Relaxed structures: In2PSb

Films of In2PSb with (11-20) faces were cut to different thicknesses. Each has the bulk's composition, and bare surfaces. The in-plane lattice was held at the bulk's, and all atoms relaxed.

The (11-20) surface of In2PSb (P3m1), 4.4 Å film, relaxed in PBE (GPAW):
8
Lattice="7.3082 0 0 0 7.6649 0 0 0 15.2199" pbc="T T F"
Sb 6.271 3.945 6.007
P 2.585 6.282 6.513
In 3.724 4.126 7.22
In 0.21 6.087 7.357
In 0.21 2.254 7.863
In 3.724 0.294 8
P 2.585 2.449 8.707
Sb 6.271 0.113 9.213

The (11-20) surface of In2PSb (P3m1), 6.7 Å film, relaxed in PBE (GPAW):
12
Lattice="7.3082 0 0 0 7.6649 0 0 0 17.4399" pbc="T T F"
Sb 6.369 3.583 6.1
P 2.698 6.486 6.457
In 0.246 6.01 6.861
In 3.755 4.227 6.982
Sb 6.256 0.069 8.72
P 2.646 2.587 8.72
In 0.007 2.755 8.72
In 3.324 7.631 8.72
In 3.755 4.227 10.458
In 0.246 6.01 10.579
P 2.698 6.486 10.983
Sb 6.369 3.583 11.34

The (11-20) surface of In2PSb (P3m1), 8.9 Å film, relaxed in PBE (GPAW):
16
Lattice="7.3082 0 0 0 7.6649 0 0 0 19.6598" pbc="T T F"
Sb 6.363 3.666 5.971
P 2.712 6.426 6.579
In 0.266 5.964 7.016
In 3.835 4.206 7.126
In 0.058 2.671 8.468
In 3.391 0.003 8.727
P 2.658 2.56 8.73
Sb 6.296 0.054 8.813
Sb 6.296 3.887 10.847
In 3.391 3.835 10.933
P 2.658 6.393 10.93
In 0.058 6.503 11.192
In 3.835 0.373 12.534
In 0.266 2.132 12.644
P 2.712 2.593 13.081
Sb 6.363 7.499 13.689
